Relaxed structures: Pb2LiCuS2F2

Biaxial strain was applied to Pb2LiCuS2F2 in the (001) plane. Positive strain is tensile. The atoms and the rest of the lattice relaxed, so that the only stress is the imposed one.

Pb2LiCuS2F2 (P-4m2), relaxed in HSE06 (VASP):
{"group": "P-4m2", "cell": {"a": 3.973, "c": 8.8}, "sites": [["Cu", "1b", 0.5, 0.5, 0], ["F", "1c", 0.5, 0.5, 0.5], ["F", "1d", 0, 0, 0.5], ["Li", "1a", 0, 0, 0], ["Pb", "2g", 0, 0.5, 0.3237], ["S", "2g", 0, 0.5, 0.843]]}

Pb2LiCuS2F2 (P-4m2), relaxed in rSCAN (VASP):
{"group": "P-4m2", "cell": {"a": 3.95, "c": 8.682}, "sites": [["Cu", "1b", 0.5, 0.5, 0], ["F", "1c", 0.5, 0.5, 0.5], ["F", "1d", 0, 0, 0.5], ["Li", "1a", 0, 0, 0], ["Pb", "2g", 0, 0.5, 0.3256], ["S", "2g", 0, 0.5, 0.8429]]}

Pb2LiCuS2F2 (P-4m2), -1.2% biaxial strain in the (001) plane, relaxed in HSE06 (VASP):
{"group": "P-4m2", "cell": {"a": 3.925, "c": 8.925}, "sites": [["Cu", "1b", 0.5, 0.5, 0], ["F", "1c", 0.5, 0.5, 0.5], ["F", "1d", 0, 0, 0.5], ["Li", "1a", 0, 0, 0], ["Pb", "2g", 0, 0.5, 0.324], ["S", "2g", 0, 0.5, 0.8429]]}

Pb2LiCuS2F2 (P-4m2), -1.2% biaxial strain in the (001) plane, relaxed in PBEsol (VASP):
{"group": "P-4m2", "cell": {"a": 3.892, "c": 8.764}, "sites": [["Cu", "1b", 0.5, 0.5, 0], ["F", "1c", 0.5, 0.5, 0.5], ["F", "1d", 0, 0, 0.5], ["Li", "1a", 0, 0, 0], ["Pb", "2g", 0, 0.5, 0.3213], ["S", "2g", 0, 0.5, 0.8438]]}

Pb2LiCuS2F2 (P-4m2), -1.2% biaxial strain in the (001) plane, relaxed in r2SCAN (VASP):
{"group": "P-4m2", "cell": {"a": 3.924, "c": 8.856}, "sites": [["Cu", "1b", 0.5, 0.5, 0], ["F", "1c", 0.5, 0.5, 0.5], ["F", "1d", 0, 0, 0.5], ["Li", "1a", 0, 0, 0], ["Pb", "2g", 0, 0.5, 0.3235], ["S", "2g", 0, 0.5, 0.8447]]}

Pb2LiCuS2F2 (P-4m2), -2.4% biaxial strain in the (001) plane, relaxed in HSE06 (VASP):
{"group": "P-4m2", "cell": {"a": 3.878, "c": 9.023}, "sites": [["Cu", "1b", 0.5, 0.5, 0], ["F", "1c", 0.5, 0.5, 0.5], ["F", "1d", 0, 0, 0.5], ["Li", "1a", 0, 0, 0], ["Pb", "2g", 0, 0.5, 0.324], ["S", "2g", 0, 0.5, 0.8428]]}

Pb2LiCuS2F2 (P-4m2), -2.4% biaxial strain in the (001) plane, relaxed in PBEsol (VASP):
{"group": "P-4m2", "cell": {"a": 3.844, "c": 8.896}, "sites": [["Cu", "1b", 0.5, 0.5, 0], ["F", "1c", 0.5, 0.5, 0.5], ["F", "1d", 0, 0, 0.5], ["Li", "1a", 0, 0, 0], ["Pb", "2g", 0, 0.5, 0.3218], ["S", "2g", 0, 0.5, 0.8439]]}

Pb2LiCuS2F2 (P-4m2), -2.4% biaxial strain in the (001) plane, relaxed in r2SCAN (VASP):
{"group": "P-4m2", "cell": {"a": 3.877, "c": 8.984}, "sites": [["Cu", "1b", 0.5, 0.5, 0], ["F", "1c", 0.5, 0.5, 0.5], ["F", "1d", 0, 0, 0.5], ["Li", "1a", 0, 0, 0], ["Pb", "2g", 0, 0.5, 0.3237], ["S", "2g", 0, 0.5, 0.8448]]}

Pb2LiCuS2F2 (P-4m2), -3.6% biaxial strain in the (001) plane, relaxed in HSE06 (VASP):
{"group": "P-4m2", "cell": {"a": 3.83, "c": 9.136}, "sites": [["Cu", "1b", 0.5, 0.5, 0], ["F", "1c", 0.5, 0.5, 0.5], ["F", "1d", 0, 0, 0.5], ["Li", "1a", 0, 0, 0], ["Pb", "2g", 0, 0.5, 0.3242], ["S", "2g", 0, 0.5, 0.8429]]}

Pb2LiCuS2F2 (P-4m2), -3.6% biaxial strain in the (001) plane, relaxed in PBEsol (VASP):
{"group": "P-4m2", "cell": {"a": 3.797, "c": 9.027}, "sites": [["Cu", "1b", 0.5, 0.5, 0], ["F", "1c", 0.5, 0.5, 0.5], ["F", "1d", 0, 0, 0.5], ["Li", "1a", 0, 0, 0], ["Pb", "2g", 0, 0.5, 0.3223], ["S", "2g", 0, 0.5, 0.8441]]}

Pb2LiCuS2F2 (P-4m2), -3.6% biaxial strain in the (001) plane, relaxed in r2SCAN (VASP):
{"group": "P-4m2", "cell": {"a": 3.829, "c": 9.109}, "sites": [["Cu", "1b", 0.5, 0.5, 0], ["F", "1c", 0.5, 0.5, 0.5], ["F", "1d", 0, 0, 0.5], ["Li", "1a", 0, 0, 0], ["Pb", "2g", 0, 0.5, 0.324], ["S", "2g", 0, 0.5, 0.8449]]}

Pb2LiCuS2F2 (P-4m2), -3.6% biaxial strain in the (001) plane, relaxed in rSCAN (VASP):
{"group": "P-4m2", "cell": {"a": 3.808, "c": 9.062}, "sites": [["Cu", "1b", 0.5, 0.5, 0], ["F", "1c", 0.5, 0.5, 0.5], ["F", "1d", 0, 0, 0.5], ["Li", "1a", 0, 0, 0], ["Pb", "2g", 0, 0.5, 0.3262], ["S", "2g", 0, 0.5, 0.8433]]}

Pb2LiCuS2F2 (P-4m2), -3.6% biaxial strain in the (001) plane, other dimensions held, relaxed in HSE06 (VASP):
{"group": "P-4m2", "cell": {"a": 3.83, "c": 8.802}, "sites": [["Cu", "1b", 0.5, 0.5, 0], ["F", "1c", 0.5, 0.5, 0.5], ["F", "1d", 0, 0, 0.5], ["Li", "1a", 0, 0, 0], ["Pb", "2g", 0, 0.5, 0.3215], ["S", "2g", 0, 0.5, 0.8416]]}

Pb2LiCuS2F2 (P-4m2), -3.6% biaxial strain in the (001) plane, other dimensions held, relaxed in PBEsol (VASP):
{"group": "P-4m2", "cell": {"a": 3.797, "c": 8.632}, "sites": [["Cu", "1b", 0.5, 0.5, 0], ["F", "1c", 0.5, 0.5, 0.5], ["F", "1d", 0, 0, 0.5], ["Li", "1a", 0, 0, 0], ["Pb", "2g", 0, 0.5, 0.3188], ["S", "2g", 0, 0.5, 0.842]]}

Pb2LiCuS2F2 (P-4m2), -3.6% biaxial strain in the (001) plane, other dimensions held, relaxed in r2SCAN (VASP):
{"group": "P-4m2", "cell": {"a": 3.829, "c": 8.731}, "sites": [["Cu", "1b", 0.5, 0.5, 0], ["F", "1c", 0.5, 0.5, 0.5], ["F", "1d", 0, 0, 0.5], ["Li", "1a", 0, 0, 0], ["Pb", "2g", 0, 0.5, 0.3209], ["S", "2g", 0, 0.5, 0.8433]]}
